Triclinic Zn2SnSiAs2P2 from first principles

Zn2SnSiAs2P2 was modelled from Zn2SnSiAs4 (I-4) by replacing 50% of the As by P in an ordered pattern.

Method
We optimised the atoms and lattice with plane-wave HSE06 in our DFT code. We then ran PBEsol+U (VASP; U = 7.5 eV on Zn d) on the result. For comparison we relaxed it with r2SCAN (our DFT code).

Computing times, on virtual CPUs of a shared Intel Xeon server
Method | k-points | One run
HSE06 (our DFT code) | 3×3×3 | 2.5 min on 1 CPU
r2SCAN (our DFT code) | 6×6×6 | 4.7 min on 1 CPU
PBEsol+U (VASP) | 6×6×6 | not given
r2SCAN+D3(BJ)-ATM (our DFT code) | 6×6×6 | 3.2 min on 1 CPU
TASK (GPAW) | 6×6×6 | not given
DD-r2SCANH (our DFT code) | 3×3×3 | 2.5 min on 1 CPU
One run is the wall time to compute the 8-atom cell from scratch, at fixed geometry with those k-points, plus any analysis of its bands, orbitals and charges, which differs between methods. One run of DD-r2SCANH (our DFT code) leaves out the run for its permittivity. Semilocal runs correct the energies, forces and stresses of HSE06 (our DFT code) for a coarse k-mesh, and a single run's time leaves them out.

The formation energy's elemental references include orthorhombic P. The HSE06 k-mesh is coarse, which can put its gap about 0.05 eV off.

Structure
The crystal is triclinic (P1). Its primitive cell in JSON:
{"lattice_angstrom": [[-2.8397, 2.8199, 5.5728], [2.804, -2.8256, 5.5578], [2.8392, 2.8251, -5.5758]], "species": ["Si", "Zn", "Zn", "As", "As", "P", "P", "Sn"], "fractional": [[0.7618, 0.2522, 0.514], [0.0011, 0.9843, 0.9854], [0.2343, 0.7536, 0.4877], [0.6403, 0.1154, 0.0213], [0.3815, 0.3642, 0.4797], [0.8817, 0.9054, 0.5214], [0.0987, 0.6154, 0.9804], [0.5006, 0.5095, 0.0101]]}

Properties
Method | Band gap (eV) | Formation energy (eV/atom) | Volume per atom (Å³) | Harmonic-mean electron mass (m_e)
HSE06 | 1.82 | −0.292 | 22.16 | n/a
r2SCAN | 1.32 | −0.295 | 21.96 | 0.386
PBEsol+U | 1.13 | n/a | n/a | n/a

In HSE06 the gap is indirect. Local-orbital LDA in the program CP2K disagrees on the harmonic-mean electron mass, giving 0.079 m_e.

Stability
At 0 K, HSE06 finds no imaginary vibration at the zone centre. Its HSE06 energy of mixing from Zn2SnSiAs4 and Zn2SnSiP4 in the I-4 structure is +3 meV/atom.